Relaxed structures: GeSiC2

Hydrostatic pressure was applied to GeSiC2. The atoms and the lattice relaxed at each pressure.

GeSiC2 (R3m), unstable to distortion according to a learned potential, relaxed in PBE+D3(BJ) (VASP):
{"group": "R3m", "cell": {"a": 3.16, "c": 21.142}, "sites": [["C", "3a", 0, 0, 0.7429], ["C", "3a", 0, 0, 0.9266], ["Ge", "3a", 0, 0, 0.2566], ["Si", "3a", 0, 0, 0.0739]]}

GeSiC2 (R3m), at 1 GPa, relaxed in PBE+D3(BJ) (VASP):
{"group": "R3m", "cell": {"a": 3.153, "c": 20.145}, "sites": [["C", "3a", 0, 0, 0.0713], ["C", "3a", 0, 0, 0.2564], ["Ge", "3a", 0, 0, 0.7451], ["Si", "3a", 0, 0, 0.9273]]}

GeSiC2 (R3m), at 2 GPa, relaxed in PBE+D3(BJ) (VASP):
{"group": "R3m", "cell": {"a": 3.139, "c": 16.424}, "sites": [["C", "3a", 0, 0, 0.7552], ["C", "3a", 0, 0, 0.9442], ["Ge", "3a", 0, 0, 0.2374], ["Si", "3a", 0, 0, 0.0633]]}

GeSiC2 (R3m), at 4 GPa, relaxed in PBE+D3(BJ) (VASP):
{"group": "R3m", "cell": {"a": 3.128, "c": 16.289}, "sites": [["C", "3a", 0, 0, 0.756], ["C", "3a", 0, 0, 0.944], ["Ge", "3a", 0, 0, 0.2366], ["Si", "3a", 0, 0, 0.0633]]}
